Relaxed structures: Fe3CoNi2

Biaxial strain was applied to Fe3CoNi2 in the (001) plane. Positive strain is tensile. The atoms and the rest of the lattice relaxed, so that the only stress is the imposed one.

Fe3CoNi2 (P4/mmm), spin-polarized, relaxed in PBE (VASP):
{"group": "P4/mmm", "cell": {"a": 2.517, "c": 10.705}, "sites": [["Co", "1d", 0.5, 0.5, 0.5], ["Fe", "1a", 0, 0, 0], ["Fe", "2g", 0, 0, 0.3338], ["Ni", "2h", 0.5, 0.5, 0.167]]}

Fe3CoNi2 (P4/mmm), -1% biaxial strain in the (001) plane, spin-polarized, relaxed in PBE (VASP):
{"group": "P4/mmm", "cell": {"a": 2.492, "c": 10.828}, "sites": [["Co", "1d", 0.5, 0.5, 0.5], ["Fe", "1a", 0, 0, 0], ["Fe", "2g", 0, 0, 0.3332], ["Ni", "2h", 0.5, 0.5, 0.1666]]}

Fe3CoNi2 (P4/mmm), +1% biaxial strain in the (001) plane, spin-polarized, relaxed in PBE (VASP):
{"group": "P4/mmm", "cell": {"a": 2.542, "c": 10.574}, "sites": [["Co", "1d", 0.5, 0.5, 0.5], ["Fe", "1a", 0, 0, 0], ["Fe", "2g", 0, 0, 0.3345], ["Ni", "2h", 0.5, 0.5, 0.1675]]}

Fe3CoNi2 (P4/mmm), +2% biaxial strain in the (001) plane, spin-polarized, relaxed in PBE (VASP):
{"group": "P4/mmm", "cell": {"a": 2.568, "c": 10.432}, "sites": [["Co", "1d", 0.5, 0.5, 0.5], ["Fe", "1a", 0, 0, 0], ["Fe", "2g", 0, 0, 0.3353], ["Ni", "2h", 0.5, 0.5, 0.1681]]}

Fe3CoNi2 (P4/mmm), +2% biaxial strain in the (001) plane, other dimensions held, spin-polarized, relaxed in PBE (VASP):
{"group": "P4/mmm", "cell": {"a": 2.568, "c": 10.705}, "sites": [["Co", "1d", 0.5, 0.5, 0.5], ["Fe", "1a", 0, 0, 0], ["Fe", "2g", 0, 0, 0.3345], ["Ni", "2h", 0.5, 0.5, 0.1676]]}
